Relaxed structures: PbTi3O7

In PbTi3O7, a fraction x of the Pb atoms was replaced by Sr. Every composition used one cell of 22 atoms with 2 of these sites, and the atoms and the lattice relaxed.

SrPbTi6O14 (Pm), relaxed in PBEsol (VASP):
{"group": "Pm", "cell": {"a": 6.611, "b": 3.795, "c": 10.7, "beta": 97.92}, "sites": [["O", "1a", 0.0514, 0, 0.3558], ["O", "1a", 0.1683, 0, 0.067], ["O", "1a", 0.2494, 0, 0.6138], ["O", "1a", 0.44, 0, 0.2869], ["O", "1a", 0.5204, 0, 0.9248], ["O", "1a", 0.6436, 0, 0.5204], ["O", "1a", 0.7493, 0, 0.175], ["O", "1b", 0.2495, 0.5, 0.8237], ["O", "1b", 0.3542, 0.5, 0.4755], ["O", "1b", 0.4756, 0.5, 0.0736], ["O", "1b", 0.5615, 0.5, 0.7116], ["O", "1b", 0.7554, 0.5, 0.381], ["O", "1b", 0.8293, 0.5, 0.9408], ["O", "1b", 0.9531, 0.5, 0.6306], ["Pb", "1a", 0.0018, 0, 0.8584], ["Sr", "1b", 0.0019, 0.5, 0.1648], ["Ti", "1a", 0.3065, 0, 0.4345], ["Ti", "1a", 0.4471, 0, 0.0994], ["Ti", "1a", 0.7424, 0, 0.3427], ["Ti", "1b", 0.2512, 0.5, 0.6557], ["Ti", "1b", 0.5544, 0.5, 0.8984], ["Ti", "1b", 0.6936, 0.5, 0.5657]]}

SrTi3O7 (P21/m), relaxed in PBEsol (VASP):
{"group": "P2_1/m", "cell": {"a": 6.621, "b": 3.793, "c": 10.68, "beta": 97.7}, "sites": [["O", "2e", 0.0531, 0.25, 0.356], ["O", "2e", 0.1712, 0.25, 0.0694], ["O", "2e", 0.2402, 0.25, 0.6158], ["O", "2e", 0.2488, 0.75, 0.8238], ["O", "2e", 0.354, 0.75, 0.4766], ["O", "2e", 0.4435, 0.25, 0.2895], ["O", "2e", 0.4815, 0.75, 0.0753], ["Sr", "2e", 0.0034, 0.25, 0.8427], ["Ti", "2e", 0.2552, 0.75, 0.6573], ["Ti", "2e", 0.306, 0.25, 0.4341], ["Ti", "2e", 0.443, 0.25, 0.0994]]}
